Relaxed structures: Ga4PAs3

In Ga4PAs3, every Ga atom was replaced by Al or In. Each began in the structure of Ga4PAs3, and the atoms and the lattice relaxed within its symmetry.

Ga4PAs3 (Amm2), relaxed in WC (GPAW):
{"group": "Amm2", "cell": {"a": 3.986, "b": 7.973, "c": 11.267}, "sites": [["As", "2b", 0.5, 0, 0.3747], ["As", "4d", 0, 0.2496, 0.125], ["Ga", "2a", 0, 0, 0.5003], ["Ga", "2a", 0, 0, 0.9956], ["Ga", "4e", 0.5, 0.2452, 0.7521], ["P", "2b", 0.5, 0, 0.8751]]}

Ga4PAs3 (Amm2), relaxed in rSCAN (GPAW):
{"group": "Amm2", "cell": {"a": 3.981, "b": 7.961, "c": 11.255}, "sites": [["As", "2b", 0.5, 0, 0.3748], ["As", "4d", 0, 0.2497, 0.125], ["Ga", "2a", 0, 0, 0.5003], ["Ga", "2a", 0, 0, 0.9958], ["Ga", "4e", 0.5, 0.2454, 0.752], ["P", "2b", 0.5, 0, 0.875]]}

Ga4PAs3 (Amm2), relaxed in optB88-vdW (SIESTA):
{"group": "Amm2", "cell": {"a": 4.048, "b": 8.095, "c": 11.44}, "sites": [["As", "2b", 0.5, 0, 0.3749], ["As", "4d", 0, 0.2497, 0.125], ["Ga", "2a", 0, 0, 0.5004], ["Ga", "2a", 0, 0, 0.9954], ["Ga", "4e", 0.5, 0.245, 0.7522], ["P", "2b", 0.5, 0, 0.8749]]}

Al4PAs3 (Amm2), relaxed in optB88-vdW (SIESTA):
{"group": "Amm2", "cell": {"a": 4.036, "b": 8.071, "c": 11.412}, "sites": [["Al", "2a", 0, 0, 0.5003], ["Al", "2a", 0, 0, 0.9955], ["Al", "4e", 0.5, 0.2451, 0.7521], ["As", "2b", 0.5, 0, 0.3747], ["As", "4d", 0, 0.2495, 0.125], ["P", "2b", 0.5, 0, 0.8751]]}

In4PAs3 (Amm2), relaxed in optB88-vdW (SIESTA):
{"group": "Amm2", "cell": {"a": 4.353, "b": 8.713, "c": 12.312}, "sites": [["As", "2b", 0.5, 0, 0.3746], ["As", "4d", 0, 0.2493, 0.125], ["In", "2a", 0, 0, 0.5005], ["In", "2a", 0, 0, 0.9959], ["In", "4e", 0.5, 0.2456, 0.752], ["P", "2b", 0.5, 0, 0.8751]]}

Al4PAs3 (Amm2), held on the lattice of Ga4PAs3, relaxed in rSCAN (GPAW):
{"group": "Amm2", "cell": {"a": 3.981, "b": 7.962, "c": 11.255}, "sites": [["Al", "2a", 0, 0, 0.5002], ["Al", "2a", 0, 0, 0.9957], ["Al", "4e", 0.5, 0.245, 0.7521], ["As", "2b", 0.5, 0, 0.3746], ["As", "4d", 0, 0.2496, 0.125], ["P", "2b", 0.5, 0, 0.8753]]}

Al4PAs3 (Amm2), held on the lattice of Ga4PAs3, relaxed in optB88-vdW (SIESTA):
{"group": "Amm2", "cell": {"a": 4.048, "b": 8.095, "c": 11.442}, "sites": [["Al", "2a", 0, 0, 0.5003], ["Al", "2a", 0, 0, 0.9955], ["Al", "4e", 0.5, 0.2452, 0.7521], ["As", "2b", 0.5, 0, 0.3747], ["As", "4d", 0, 0.2495, 0.125], ["P", "2b", 0.5, 0, 0.8751]]}
